Relaxed structures: Si5GeN8

Biaxial strain was applied to Si5GeN8 in the (001) plane. Positive strain is tensile. Indices refer to the conventional cell of the ordered crystal (Pm). On the hexagonal axes of the simpler crystal in which Ge and Si aren't told apart, (001) is of the type {10-10}. The atoms and the rest of the lattice relaxed, so that the only stress is the imposed one.

Si5GeN8 (Pm), -3% biaxial strain in the (001) plane, relaxed in r2SCAN (VASP):
{"group": "Pm", "cell": {"a": 7.43, "b": 2.846, "c": 7.757, "beta": 118.6}, "sites": [["Ge", "1b", 0.6003, 0.5, 0.8286], ["N", "1a", 0.0237, 0, 0.7016], ["N", "1a", 0.3048, 0, 0.335], ["N", "1a", 0.663, 0, 0.3262], ["N", "1a", 0.693, 0, 0.9855], ["N", "1b", 0.3236, 0.5, 0.0271], ["N", "1b", 0.326, 0.5, 0.6662], ["N", "1b", 0.6868, 0.5, 0.6463], ["N", "1b", 0.9764, 0.5, 0.3101], ["Si", "1a", 0.4021, 0, 0.1723], ["Si", "1a", 0.7597, 0, 0.5771], ["Si", "1a", 0.8324, 0, 0.2361], ["Si", "1b", 0.1693, 0.5, 0.7721], ["Si", "1b", 0.239, 0.5, 0.4159]]}

Si5GeN8 (Pm), -1.5% biaxial strain in the (001) plane, relaxed in r2SCAN (VASP):
{"group": "Pm", "cell": {"a": 7.545, "b": 2.89, "c": 7.721, "beta": 119.2}, "sites": [["Ge", "1a", 0.2297, 0, 0.8274], ["N", "1a", 0.3339, 0, 0.3067], ["N", "1a", 0.3387, 0, 0.6632], ["N", "1a", 0.7017, 0, 0.0288], ["N", "1a", 0.9583, 0, 0.6528], ["N", "1b", 0.0306, 0.5, 0.3317], ["N", "1b", 0.2975, 0.5, 0.9837], ["N", "1b", 0.6648, 0.5, 0.3292], ["N", "1b", 0.6746, 0.5, 0.7021], ["Si", "1a", 0.176, 0, 0.4098], ["Si", "1a", 0.5996, 0, 0.7708], ["Si", "1b", 0.4066, 0.5, 0.2368], ["Si", "1b", 0.7694, 0.5, 0.1735], ["Si", "1b", 0.8186, 0.5, 0.5835]]}

Si5GeN8 (Pm), +1.5% biaxial strain in the (001) plane, relaxed in r2SCAN (VASP):
{"group": "Pm", "cell": {"a": 7.652, "b": 2.978, "c": 7.661, "beta": 118.98}, "sites": [["Ge", "1a", 0.5939, 0, 0.7696], ["N", "1a", 0.3218, 0, 0.6638], ["N", "1a", 0.3334, 0, 0.3008], ["N", "1a", 0.7087, 0, 0.0435], ["N", "1a", 0.966, 0, 0.6649], ["N", "1b", 0.0343, 0.5, 0.3306], ["N", "1b", 0.2927, 0.5, 0.9685], ["N", "1b", 0.6669, 0.5, 0.3325], ["N", "1b", 0.6754, 0.5, 0.696], ["Si", "1a", 0.1747, 0, 0.4057], ["Si", "1a", 0.2236, 0, 0.8253], ["Si", "1b", 0.407, 0.5, 0.2309], ["Si", "1b", 0.7753, 0.5, 0.1797], ["Si", "1b", 0.8261, 0.5, 0.5883]]}

Si5GeN8 (Pm), +3% biaxial strain in the (001) plane, relaxed in r2SCAN (VASP):
{"group": "Pm", "cell": {"a": 7.62, "b": 3.022, "c": 7.628, "beta": 117.68}, "sites": [["Ge", "1a", 0.5926, 0, 0.77], ["N", "1a", 0.3207, 0, 0.6647], ["N", "1a", 0.3361, 0, 0.3013], ["N", "1a", 0.7153, 0, 0.0442], ["N", "1a", 0.9629, 0, 0.6641], ["N", "1b", 0.0373, 0.5, 0.3327], ["N", "1b", 0.2884, 0.5, 0.9681], ["N", "1b", 0.6679, 0.5, 0.3313], ["N", "1b", 0.6711, 0.5, 0.6942], ["Si", "1a", 0.1764, 0, 0.4079], ["Si", "1a", 0.2186, 0, 0.8257], ["Si", "1b", 0.4081, 0.5, 0.2305], ["Si", "1b", 0.7804, 0.5, 0.1791], ["Si", "1b", 0.8243, 0.5, 0.5861]]}

Si5GeN8 (Pm), +3% biaxial strain in the (001) plane, other dimensions held, relaxed in r2SCAN (VASP):
{"group": "Pm", "cell": {"a": 7.742, "b": 3.022, "c": 7.753, "beta": 118.78}, "sites": [["Ge", "1a", 0.5942, 0, 0.7718], ["N", "1a", 0.3217, 0, 0.6635], ["N", "1a", 0.3335, 0, 0.2988], ["N", "1a", 0.7113, 0, 0.0458], ["N", "1a", 0.964, 0, 0.6646], ["N", "1b", 0.0363, 0.5, 0.3315], ["N", "1b", 0.2913, 0.5, 0.9664], ["N", "1b", 0.6671, 0.5, 0.3327], ["N", "1b", 0.6743, 0.5, 0.6972], ["Si", "1a", 0.1765, 0, 0.4057], ["Si", "1a", 0.2213, 0, 0.8231], ["Si", "1b", 0.4068, 0.5, 0.2287], ["Si", "1b", 0.7777, 0.5, 0.1817], ["Si", "1b", 0.824, 0.5, 0.5884]]}
